Relaxed structures: SnCd2Se2Te

Hydrostatic pressure was applied to SnCd2Se2Te. The atoms and the lattice relaxed at each pressure.

SnCd2Se2Te (P3m1), at 1.5 GPa, relaxed in PBEsol (VASP):
{"group": "P3m1", "cell": {"a": 4.12, "c": 10.006}, "sites": [["Cd", "1b", "1/3", "2/3", 0.004], ["Cd", "1c", "2/3", "1/3", 0.3113], ["Se", "1a", 0, 0, 0.1608], ["Se", "1c", "2/3", "1/3", 0.8527], ["Sn", "1a", 0, 0, 0.6808], ["Te", "1b", "1/3", "2/3", 0.4903]]}

SnCd2Se2Te (P3m1), at 3 GPa, relaxed in PBEsol (VASP):
{"group": "P3m1", "cell": {"a": 4.092, "c": 9.927}, "sites": [["Cd", "1b", "1/3", "2/3", 0.0042], ["Cd", "1c", "2/3", "1/3", 0.3114], ["Se", "1a", 0, 0, 0.1606], ["Se", "1c", "2/3", "1/3", 0.8525], ["Sn", "1a", 0, 0, 0.6809], ["Te", "1b", "1/3", "2/3", 0.4904]]}

SnCd2Se2Te (P3m1), at 4.5 GPa, relaxed in PBEsol (VASP):
{"group": "P3m1", "cell": {"a": 4.068, "c": 9.855}, "sites": [["Cd", "1b", "1/3", "2/3", 0.0043], ["Cd", "1c", "2/3", "1/3", 0.3114], ["Se", "1a", 0, 0, 0.1604], ["Se", "1c", "2/3", "1/3", 0.8523], ["Sn", "1a", 0, 0, 0.6811], ["Te", "1b", "1/3", "2/3", 0.4904]]}

SnCd2Se2Te (P3m1), at 6 GPa, relaxed in PBEsol (VASP):
{"group": "P3m1", "cell": {"a": 4.046, "c": 9.786}, "sites": [["Cd", "1b", "1/3", "2/3", 0.0044], ["Cd", "1c", "2/3", "1/3", 0.3115], ["Se", "1a", 0, 0, 0.1603], ["Se", "1c", "2/3", "1/3", 0.8521], ["Sn", "1a", 0, 0, 0.6813], ["Te", "1b", "1/3", "2/3", 0.4905]]}
